Relaxed structures: SrFCl

In SrFCl, every Sr atom was replaced by Ca, Ba or Pb. Each began in the structure of SrFCl, and the atoms and the lattice relaxed within its symmetry.

BaFCl (P4/nmm), relaxed in LDA (GPAW):
{"group": "P4/nmm", "origin": 2, "cell": {"a": 4.298, "c": 7.061}, "sites": [["Ba", "2c", 0.25, 0.25, 0.7935], ["Cl", "2c", 0.25, 0.25, 0.351], ["F", "2a", 0.25, 0.75, 0]]}

PbFCl (P4/nmm), relaxed in PBEsol (Quantum ESPRESSO):
{"group": "P4/nmm", "origin": 2, "cell": {"a": 4.063, "c": 7.185}, "sites": [["Cl", "2c", 0.25, 0.25, 0.353], ["F", "2a", 0.25, 0.75, 0], ["Pb", "2c", 0.25, 0.25, 0.7927]]}

PbFCl (P4/nmm), relaxed in LDA (GPAW):
{"group": "P4/nmm", "origin": 2, "cell": {"a": 4.007, "c": 7.06}, "sites": [["Cl", "2c", 0.25, 0.25, 0.3532], ["F", "2a", 0.25, 0.75, 0], ["Pb", "2c", 0.25, 0.25, 0.7919]]}

BaFCl (P4/nmm), held on the lattice of SrFCl, relaxed in LDA (GPAW):
{"group": "P4/nmm", "origin": 2, "cell": {"a": 4.023, "c": 6.803}, "sites": [["Ba", "2c", 0.25, 0.25, 0.7848], ["Cl", "2c", 0.25, 0.25, 0.3546], ["F", "2a", 0.25, 0.75, 0]]}
